Relaxed structures: Ti5Pt5Ge3Si2

One point defect at a time was put into Ti5Pt5Ge3Si2: Pt-on-Si antisite; Pt vacancy (site 2 of 3). The perfect cell has 30 atoms. Its lattice was held, and the atoms relaxed.

Ti5Pt5Ge3Si2 (Imm2), relaxed in r2SCAN:
{"group": "Imm2", "cell": {"a": 4.181, "b": 20.911, "c": 5.918}, "sites": [["Ge", "2b", 0, 0.5, 0.4993], ["Ge", "4d", 0, 0.3001, 0.5001], ["Pt", "2a", 0, 0, 0.257], ["Pt", "4d", 0, 0.1977, 0.255], ["Pt", "4d", 0, 0.3999, 0.2418], ["Si", "4d", 0, 0.0996, 0.5], ["Ti", "2b", 0, 0.5, 0.9996], ["Ti", "4d", 0, 0.0996, 0.9987], ["Ti", "4d", 0, 0.3, 0.0015]]}

Ti5Pt5Ge3Si2 (Imm2), relaxed in PBEsol:
{"group": "Imm2", "cell": {"a": 4.161, "b": 20.814, "c": 5.891}, "sites": [["Ge", "2b", 0, 0.5, 0.4992], ["Ge", "4d", 0, 0.3001, 0.5], ["Pt", "2a", 0, 0, 0.2569], ["Pt", "4d", 0, 0.1977, 0.255], ["Pt", "4d", 0, 0.3999, 0.2418], ["Si", "4d", 0, 0.0996, 0.5001], ["Ti", "2b", 0, 0.5, 0.9996], ["Ti", "4d", 0, 0.0996, 0.9986], ["Ti", "4d", 0, 0.2999, 0.0016]]}

A neutral Pt-on-Si antisite in Ti5Pt5Ge3Si2 (Imm2), 30-atom cell, spin-polarized, relaxed in r2SCAN:
30
Lattice="-4.1806 0 -5.918 -4.1806 0 5.918 2.0903 10.4556 2.959" pbc="T T T"
Ge -4.195 0.026 -2.955
Ti -2.094 2.121 -2.912
Ge -4.182 4.188 -2.941
Pt -4.18 6.327 -1.506
Pt -4.186 2.097 -1.408
Si -6.269 2.117 -0.005
Si -2.092 2.074 0.019
Ti -4.177 4.189 0.005
Ti -0.003 4.151 0.025
Ge -2.106 6.249 0
Ti -4.18 8.374 0.03
Pt -1.94 8.362 1.424
Pt -6.271 0.176 1.503
Pt -2.094 4.128 1.472
Pt -6.267 4.152 1.467
Ti -6.262 6.292 2.948
Ti -2.098 6.285 2.946
Ge -4.166 0.02 2.956
Ti -2.087 2.075 2.981
Ge -4.178 4.142 2.951
Pt -4.182 8.375 2.955
Si -0.001 8.373 2.974
Ti -6.259 10.434 2.96
Ti -2.1 10.441 2.957
Pt 0 10.45 4.398
Pt -4.175 2.076 4.506
Pt -4.182 6.148 4.475
Ti -4.182 8.374 5.788
Ge -2.075 6.257 5.91
Pt -2.243 8.363 7.34

A neutral Pt-on-Si antisite in Ti5Pt5Ge3Si2 (Imm2), 30-atom cell, spin-polarized, relaxed in PBEsol (doubtful):
30
Lattice="-4.1614 0 -5.8906 -4.1614 0 5.8906 2.0807 10.4072 2.9453" pbc="T T T"
Ge -4.174 0.025 -2.941
Ti -2.085 2.107 -2.899
Ge -4.162 4.167 -2.925
Pt -4.16 6.296 -1.493
Pt -4.165 2.086 -1.401
Si -6.241 2.108 -0.013
Si -2.082 2.065 0.02
Ti -0.004 4.134 0.023
Ti -4.157 4.17 0.007
Ge -2.094 6.223 0.002
Ti -4.161 8.336 0.049
Pt -1.926 8.325 1.42
Pt -6.243 0.172 1.49
Pt -6.24 4.133 1.46
Pt -2.082 4.111 1.466
Ge -4.149 0.018 2.941
Ge -4.16 4.122 2.933
Ti -6.239 6.267 2.938
Ti -2.081 6.261 2.936
Pt -4.164 8.334 2.918
Ti -6.237 10.379 2.948
Ti -2.083 10.386 2.946
Ti -2.077 2.066 2.969
Si -0.001 8.334 2.966
Pt -4.162 6.122 4.449
Pt 0.001 10.404 4.382
Pt -4.157 2.065 4.485
Ti -4.165 8.337 5.749
Ge -2.067 6.23 5.883
Pt -2.239 8.324 7.307

A neutral Pt vacancy (site 2 of 3) in Ti5Pt5Ge3Si2 (Imm2), 30-atom cell, relaxed in r2SCAN:
29
Lattice="-4.1806 0 -5.918 -4.1806 0 5.918 2.0903 10.4556 2.959" pbc="T T T"
Ti -2.096 2.082 -2.961
Ge -4.158 4.216 -2.955
Pt -4.167 6.357 -1.506
Pt -4.18 2.095 -1.436
Ti -4.181 0.011 -0.009
Si -6.288 2.07 0.008
Si -2.072 2.052 0.001
Ti -4.173 4.195 -0.012
Ge -2.089 6.304 -0.017
Ge -2.089 10.422 -0.016
Ti -4.363 8.372 0.165
Pt -2.09 4.13 1.451
Pt -6.27 4.163 1.451
Pt -2.091 8.361 1.516
Ti -6.272 6.544 2.799
Ti -2.091 6.26 2.944
Ti -2.083 2.066 2.964
Ge -4.201 4.195 2.972
Si -4.157 8.371 2.975
Si -0.023 8.371 2.97
Pt -4.196 6.349 4.409
Pt -4.199 10.434 4.387
Pt 0.018 10.426 4.389
Pt -4.18 2.051 4.495
Ti -4.187 4.178 5.899
Ge -2.092 6.325 5.942
Ge -2.092 10.403 5.931
Ti -4 8.371 6.079
Ti -2.09 10.211 8.732

A neutral Pt vacancy (site 2 of 3) in Ti5Pt5Ge3Si2 (Imm2), 30-atom cell, relaxed in PBEsol:
29
Lattice="-4.1614 0 -5.8906 -4.1614 0 5.8906 2.0807 10.4072 2.9453" pbc="T T T"
Ti -2.086 2.072 -2.948
Ge -4.14 4.197 -2.941
Pt -4.147 6.33 -1.498
Pt -4.161 2.087 -1.429
Ti -4.162 0.01 -0.008
Si -2.063 2.042 0.001
Si -6.258 2.061 0.009
Ti -4.155 4.179 -0.012
Ge -2.079 6.273 -0.015
Ge -2.079 10.375 -0.015
Ti -4.345 8.334 0.168
Pt -6.241 4.148 1.445
Pt -2.08 4.11 1.445
Pt -2.082 8.322 1.508
Ti -6.243 6.513 2.785
Ti -2.081 6.231 2.931
Si -0.019 8.333 2.95
Ti -2.075 2.054 2.95
Ge -4.181 4.174 2.96
Si -4.142 8.333 2.956
Pt -4.177 6.321 4.389
Pt -4.18 10.384 4.367
Pt 0.018 10.375 4.369
Pt -4.16 2.038 4.474
Ti -4.167 4.16 5.871
Ge -2.083 6.302 5.916
Ge -2.083 10.35 5.905
Ti -3.98 8.333 6.054
Ti -2.081 10.16 8.689
